Relaxed structures: InNbO4

Shear strain was applied to InNbO4 between [100] and [010]. The strain is the decrease of the right angle between them, in hundredths of a radian. Only the atoms relaxed in the strained cells.

InNbO4 (P2/c), relaxed in AM05 (VASP):
{"group": "P2/c", "cell": {"a": 4.853, "b": 5.808, "c": 5.149, "beta": 91.0}, "sites": [["In", "2e", 0, 0.1799, 0.75], ["Nb", "2f", 0.5, 0.3243, 0.25], ["O", "4g", 0.2405, 0.1208, 0.0998], ["O", "4g", 0.2866, 0.3973, 0.5627]]}

InNbO4 (P2/c), relaxed in CAM-B3LYP (our DFT code):
{"group": "P2/c", "cell": {"a": 4.838, "b": 5.8, "c": 5.154, "beta": 91.06}, "sites": [["In", "2e", 0, 0.1799, 0.75], ["Nb", "2f", 0.5, 0.3235, 0.25], ["O", "4g", 0.2402, 0.1221, 0.0997], ["O", "4g", 0.2868, 0.3951, 0.5628]]}

InNbO4 (P2/c), +1.5% shear strain between [100] and [010], relaxed in HSE06 (our DFT code):
{"group": "P-1", "cell": {"a": 4.845, "b": 5.14, "c": 5.791, "alpha": 89.98, "beta": 89.14, "gamma": 88.88}, "sites": [["In", "2i", 0.0015, 0.2515, 0.1809], ["Nb", "2i", 0.4958, 0.7505, 0.3232], ["O", "2i", 0.24, 0.4004, 0.8789], ["O", "2i", 0.2409, 0.9005, 0.1214], ["O", "2i", 0.2863, 0.4387, 0.3972], ["O", "2i", 0.2868, 0.9377, 0.6044]]}

InNbO4 (P2/c), +1.5% shear strain between [100] and [010], relaxed in PBEsol (our DFT code):
{"group": "P-1", "cell": {"a": 4.85, "b": 5.143, "c": 5.796, "alpha": 89.98, "beta": 89.14, "gamma": 88.99}, "sites": [["In", "2i", 0.0015, 0.2513, 0.1807], ["Nb", "2i", 0.4958, 0.7504, 0.3234], ["O", "2i", 0.2402, 0.4012, 0.8807], ["O", "2i", 0.2407, 0.9006, 0.1194], ["O", "2i", 0.2853, 0.4378, 0.399], ["O", "2i", 0.2858, 0.9375, 0.6029]]}

InNbO4 (P2/c), +1.5% shear strain between [100] and [010], relaxed in r2SCAN (our DFT code):
{"group": "P-1", "cell": {"a": 4.859, "b": 5.153, "c": 5.798, "alpha": 89.98, "beta": 89.14, "gamma": 88.98}, "sites": [["In", "2i", 0.0014, 0.2514, 0.1812], ["Nb", "2i", 0.4957, 0.7505, 0.3218], ["O", "2i", 0.2401, 0.4016, 0.8812], ["O", "2i", 0.2406, 0.9014, 0.1189], ["O", "2i", 0.2848, 0.4388, 0.3981], ["O", "2i", 0.2853, 0.9382, 0.6035]]}

InNbO4 (P2/c), +1.5% shear strain between [100] and [010], relaxed in CAM-B3LYP (our DFT code):
{"group": "P-1", "cell": {"a": 4.838, "b": 5.154, "c": 5.801, "alpha": 89.98, "beta": 89.14, "gamma": 88.94}, "sites": [["In", "2i", 0.0016, 0.2515, 0.1799], ["Nb", "2i", 0.4959, 0.7505, 0.3235], ["O", "2i", 0.2396, 0.4002, 0.8781], ["O", "2i", 0.2409, 0.9004, 0.1224], ["O", "2i", 0.2865, 0.4378, 0.3957], ["O", "2i", 0.2869, 0.9366, 0.6057]]}

InNbO4 (P2/c), +3% shear strain between [100] and [010], relaxed in HSE06 (our DFT code):
{"group": "P-1", "cell": {"a": 4.845, "b": 5.14, "c": 5.792, "alpha": 89.97, "beta": 88.28, "gamma": 88.88}, "sites": [["In", "2i", 0.003, 0.2531, 0.181], ["Nb", "2i", 0.4917, 0.7511, 0.3232], ["O", "2i", 0.2396, 0.4006, 0.879], ["O", "2i", 0.2413, 0.9006, 0.1218], ["O", "2i", 0.286, 0.4392, 0.3979], ["O", "2i", 0.2869, 0.9372, 0.6052]]}

InNbO4 (P2/c), +3% shear strain between [100] and [010], relaxed in PBEsol (our DFT code):
{"group": "P-1", "cell": {"a": 4.85, "b": 5.143, "c": 5.797, "alpha": 89.97, "beta": 88.28, "gamma": 88.99}, "sites": [["In", "2i", 0.0031, 0.2527, 0.1808], ["Nb", "2i", 0.4917, 0.7509, 0.3234], ["O", "2i", 0.24, 0.4016, 0.8807], ["O", "2i", 0.2409, 0.9005, 0.1196], ["O", "2i", 0.285, 0.438, 0.3999], ["O", "2i", 0.286, 0.9374, 0.6039]]}

InNbO4 (P2/c), +3% shear strain between [100] and [010], relaxed in r2SCAN (our DFT code):
{"group": "P-1", "cell": {"a": 4.859, "b": 5.153, "c": 5.798, "alpha": 89.97, "beta": 88.28, "gamma": 88.98}, "sites": [["In", "2i", 0.0028, 0.2529, 0.1813], ["Nb", "2i", 0.4915, 0.7511, 0.3218], ["O", "2i", 0.2399, 0.4019, 0.8811], ["O", "2i", 0.2409, 0.9014, 0.119], ["O", "2i", 0.2845, 0.4392, 0.3989], ["O", "2i", 0.2855, 0.9379, 0.6043]]}

InNbO4 (P2/c), +3% shear strain between [100] and [010], relaxed in CAM-B3LYP (our DFT code):
{"group": "P-1", "cell": {"a": 4.838, "b": 5.154, "c": 5.801, "alpha": 89.97, "beta": 88.28, "gamma": 88.94}, "sites": [["In", "2i", 0.0032, 0.253, 0.18], ["Nb", "2i", 0.4919, 0.7511, 0.3235], ["O", "2i", 0.239, 0.4003, 0.8782], ["O", "2i", 0.2415, 0.9006, 0.1228], ["O", "2i", 0.2862, 0.4384, 0.3964], ["O", "2i", 0.287, 0.9361, 0.6065]]}

InNbO4 (P2/c), +4.5% shear strain between [100] and [010], relaxed in HSE06 (our DFT code):
{"group": "P-1", "cell": {"a": 4.846, "b": 5.14, "c": 5.792, "alpha": 89.95, "beta": 87.42, "gamma": 88.88}, "sites": [["In", "2i", 0.0047, 0.2546, 0.1813], ["Nb", "2i", 0.4879, 0.7517, 0.3231], ["O", "2i", 0.2392, 0.4009, 0.8791], ["O", "2i", 0.2418, 0.9007, 0.1222], ["O", "2i", 0.2855, 0.4397, 0.3987], ["O", "2i", 0.2869, 0.9369, 0.6061]]}

InNbO4 (P2/c), +4.5% shear strain between [100] and [010], relaxed in PBEsol (our DFT code):
{"group": "P-1", "cell": {"a": 4.851, "b": 5.143, "c": 5.798, "alpha": 89.95, "beta": 87.42, "gamma": 88.99}, "sites": [["In", "2i", 0.0047, 0.254, 0.181], ["Nb", "2i", 0.4878, 0.7513, 0.3233], ["O", "2i", 0.2398, 0.4021, 0.8807], ["O", "2i", 0.2412, 0.9003, 0.1198], ["O", "2i", 0.2845, 0.4383, 0.4009], ["O", "2i", 0.2861, 0.9374, 0.6049]]}

InNbO4 (P2/c), +4.5% shear strain between [100] and [010], relaxed in r2SCAN (our DFT code):
{"group": "P-1", "cell": {"a": 4.86, "b": 5.153, "c": 5.799, "alpha": 89.95, "beta": 87.42, "gamma": 88.98}, "sites": [["In", "2i", 0.0043, 0.2543, 0.1814], ["Nb", "2i", 0.4875, 0.7516, 0.3218], ["O", "2i", 0.2396, 0.4023, 0.881], ["O", "2i", 0.2411, 0.9014, 0.1192], ["O", "2i", 0.284, 0.4396, 0.3997], ["O", "2i", 0.2855, 0.9377, 0.6052]]}

InNbO4 (P2/c), +4.5% shear strain between [100] and [010], relaxed in AM05 (VASP):
{"group": "P-1", "cell": {"a": 4.855, "b": 5.149, "c": 5.81, "alpha": 89.95, "beta": 87.42, "gamma": 88.99}, "sites": [["In", "2i", 0.0045, 0.2541, 0.1803], ["Nb", "2i", 0.4876, 0.7513, 0.3242], ["O", "2i", 0.2396, 0.401, 0.8792], ["O", "2i", 0.2414, 0.9, 0.1214], ["O", "2i", 0.2854, 0.4383, 0.3999], ["O", "2i", 0.2871, 0.9367, 0.6055]]}

InNbO4 (P2/c), +4.5% shear strain between [100] and [010], relaxed in CAM-B3LYP (our DFT code):
{"group": "P-1", "cell": {"a": 4.839, "b": 5.154, "c": 5.802, "alpha": 89.95, "beta": 87.42, "gamma": 88.94}, "sites": [["In", "2i", 0.0049, 0.2545, 0.1803], ["Nb", "2i", 0.4881, 0.7516, 0.3235], ["O", "2i", 0.2385, 0.4005, 0.8783], ["O", "2i", 0.2421, 0.9008, 0.1233], ["O", "2i", 0.2858, 0.439, 0.3972], ["O", "2i", 0.287, 0.9357, 0.6074]]}
